Relaxed structures: Nb2Sn3Ge

A uniaxial stress strained Nb2Sn3Ge along [001]. Positive strain is tensile. Indices refer to the conventional cell of the ordered crystal (Fdd2). The atoms and the rest of the lattice relaxed, so that the only stress is the imposed one.

Nb2Sn3Ge (Fdd2), -1.2% uniaxial strain along [001], relaxed in r2SCAN:
{"group": "Fdd2", "cell": {"a": 5.683, "b": 18.518, "c": 9.726}, "sites": [["Ge", "8a", 0, 0, 0.9184], ["Nb", "16b", 0.0188, 0.3725, 0.2508], ["Sn", "8a", 0, 0, 0.5767], ["Sn", "16b", 0.0166, 0.418, 0.7516]]}

Nb2Sn3Ge (Fdd2), -1.2% uniaxial strain along [001], relaxed in PBEsol:
{"group": "Fdd2", "cell": {"a": 5.62, "b": 18.394, "c": 9.643}, "sites": [["Ge", "8a", 0, 0, 0.9189], ["Nb", "16b", 0.0191, 0.373, 0.2512], ["Sn", "8a", 0, 0, 0.5759], ["Sn", "16b", 0.0171, 0.4182, 0.7514]]}

Nb2Sn3Ge (Fdd2), +1.2% uniaxial strain along [001], relaxed in r2SCAN:
{"group": "Fdd2", "cell": {"a": 5.647, "b": 18.342, "c": 9.962}, "sites": [["Ge", "8a", 0, 0, 0.9207], ["Nb", "16b", 0.0197, 0.3734, 0.2508], ["Sn", "8a", 0, 0, 0.5743], ["Sn", "16b", 0.0179, 0.4172, 0.7517]]}

Nb2Sn3Ge (Fdd2), +1.2% uniaxial strain along [001], relaxed in PBEsol:
{"group": "Fdd2", "cell": {"a": 5.582, "b": 18.237, "c": 9.877}, "sites": [["Ge", "8a", 0, 0, 0.9204], ["Nb", "16b", 0.0199, 0.3738, 0.2512], ["Sn", "8a", 0, 0, 0.5743], ["Sn", "16b", 0.0183, 0.4175, 0.7515]]}

Nb2Sn3Ge (Fdd2), +2.4% uniaxial strain along [001], relaxed in r2SCAN:
{"group": "Fdd2", "cell": {"a": 5.632, "b": 18.228, "c": 10.08}, "sites": [["Ge", "8a", 0, 0, 0.5777], ["Nb", "16b", 0.0201, 0.1258, 0.7492], ["Sn", "8a", 0, 0, 0.9274], ["Sn", "16b", 0.0186, 0.0832, 0.2483]]}

Nb2Sn3Ge (Fdd2), +2.4% uniaxial strain along [001], relaxed in PBEsol:
{"group": "Fdd2", "cell": {"a": 5.567, "b": 18.142, "c": 9.994}, "sites": [["Ge", "8a", 0, 0, 0.9215], ["Nb", "16b", 0.0204, 0.3744, 0.2512], ["Sn", "8a", 0, 0, 0.5731], ["Sn", "16b", 0.0191, 0.4171, 0.7515]]}

Nb2Sn3Ge (Fdd2), +2.4% uniaxial strain along [001], other dimensions held, relaxed in r2SCAN:
{"group": "Fdd2", "cell": {"a": 5.666, "b": 18.435, "c": 10.08}, "sites": [["Ge", "8a", 0, 0, 0.9207], ["Nb", "16b", 0.0196, 0.3734, 0.2505], ["Sn", "8a", 0, 0, 0.5749], ["Sn", "16b", 0.0178, 0.4169, 0.7517]]}

Nb2Sn3Ge (Fdd2), +2.4% uniaxial strain along [001], other dimensions held, relaxed in PBEsol:
{"group": "Fdd2", "cell": {"a": 5.601, "b": 18.318, "c": 9.994}, "sites": [["Ge", "8a", 0, 0, 0.9204], ["Nb", "16b", 0.0199, 0.3738, 0.251], ["Sn", "8a", 0, 0, 0.5747], ["Sn", "16b", 0.0182, 0.4171, 0.7515]]}
